Relaxed structures: HfSnS2Se2

The amount of Cl in HfSnS2Se2 was varied, by putting it in place of one Se atom (site 3 of 3) in cells of 24 and 12 atoms. In each cell the atoms and the lattice relaxed.

HfSnS2Se2 (Cm), relaxed in PBEsol (GPAW):
{"group": "Cm", "cell": {"a": 12.821, "b": 7.473, "c": 7.332, "beta": 123.8}, "sites": [["Hf", "2a", 0.3671, 0, 0.127], ["Hf", "2a", 0.3706, 0, 0.6142], ["S", "2a", 0.1128, 0.5, 0.8565], ["S", "2a", 0.1313, 0, 0.3915], ["S", "4b", 0.3765, 0.2368, 0.3761], ["Se", "2a", 0.1154, 0, 0.8734], ["Se", "2a", 0.1239, 0.5, 0.3584], ["Se", "4b", 0.384, 0.2534, 0.8855], ["Sn", "4b", 0.1289, 0.2543, 0.6279]]}

Cl substituting for Se (site 3 of 3) in HfSnS2Se2 (Cm), 12.5% Cl, relaxed in PBEsol (GPAW):
24
Lattice="0.0104 -7.4599 0.0074 -6.5874 3.7388 -0.1233 1.9644 3.7387 -11.9737" pbc="T T T"
Hf -0.237 0.124 -11.284
S -1.4 -1.751 -9.882
Se -4.503 0.019 -9.896
S -4.746 3.643 -9.902
S -1.182 1.811 -9.659
Sn 0.644 -1.911 -8.422
Hf -2.316 0.023 -8.378
Sn 1.051 1.785 -8.162
Cl -3.411 1.765 -6.827
S 0.052 -3.719 -6.708
Se -3.301 -1.859 -6.75
Se -0.223 -0.084 -6.668
Hf -4.549 -0.011 -5.241
Se -2.217 -3.725 -3.877
S -2.397 0.037 -3.885
S -5.57 -1.744 -3.84
S -5.462 1.817 -3.822
Hf -0.043 -3.651 -2.309
Sn -3.334 -1.832 -2.327
Sn -3.27 1.847 -2.248
S -4.265 -3.708 -0.777
Se -1.062 -1.745 -0.765
Se -1.031 -5.57 -0.713
Se -4.523 -0.008 -0.745

Cl substituting for Se (site 3 of 3) in HfSnS2Se2 (Cm), 25% Cl, relaxed in PBEsol (GPAW):
12
Lattice="-4.2806 0.002 5.9474 2.4024 -3.741 6.134 2.3423 3.6455 6.0931" pbc="T T T"
Se 0.203 -0.002 2.219
S -1.886 0.004 5.342
Cl 1.234 1.758 5.312
Se 1.335 -1.876 5.395
Hf 0.116 0.007 6.871
S -0.968 -1.796 8.257
S 2.256 -0.067 8.263
S -0.792 1.758 8.395
Sn 1.132 -1.917 9.709
Hf -1.926 -0.003 9.734
Sn 1.457 1.751 9.936
Se 0.158 -0.085 11.441
